Relaxed structures: TaMoN2

Superlattices of TaMoN2 and TaWN2 were built with (0001) interfaces. Each has n planes of Mo and then n of W, and n was varied. Each stands free: its atoms and lattice relaxed, so the two kinds of layer share one in-plane lattice. The two pure crystals are given unstrained, in the same structure.

Ta2MoWN4 (P-6m2), 1 + 1 superlattice, relaxed in PBEsol (VASP):
{"group": "P-6m2", "cell": {"a": 2.89, "c": 11.435}, "sites": [["Mo", "1b", 0, 0, 0.5], ["N", "2i", "2/3", "1/3", 0.123], ["N", "2i", "2/3", "1/3", 0.375], ["Ta", "2g", 0, 0, 0.251], ["W", "1a", 0, 0, 0]]}

Ta2MoWN4 (P-6m2), 2 + 2 superlattice, relaxed in r2SCAN (VASP):
{"group": "P-6m2", "cell": {"a": 2.908, "c": 22.955}, "sites": [["Mo", "2g", 0, 0, 0.3755], ["N", "2i", "2/3", "1/3", 0.0634], ["N", "2i", "2/3", "1/3", 0.1869], ["N", "2i", "2/3", "1/3", 0.3126], ["N", "2i", "2/3", "1/3", 0.4377], ["Ta", "1a", 0, 0, 0], ["Ta", "1b", 0, 0, 0.5], ["Ta", "2g", 0, 0, 0.2509], ["W", "2g", 0, 0, 0.1254]]}

Ta2MoWN4 (P-6m2), 2 + 2 superlattice, relaxed in PBEsol (VASP):
{"group": "P-6m2", "cell": {"a": 2.891, "c": 22.84}, "sites": [["Mo", "2g", 0, 0, 0.3755], ["N", "2i", "2/3", "1/3", 0.0635], ["N", "2i", "2/3", "1/3", 0.1871], ["N", "2i", "2/3", "1/3", 0.3131], ["N", "2i", "2/3", "1/3", 0.4374], ["Ta", "1a", 0, 0, 0], ["Ta", "1b", 0, 0, 0.5], ["Ta", "2g", 0, 0, 0.251], ["W", "2g", 0, 0, 0.1255]]}
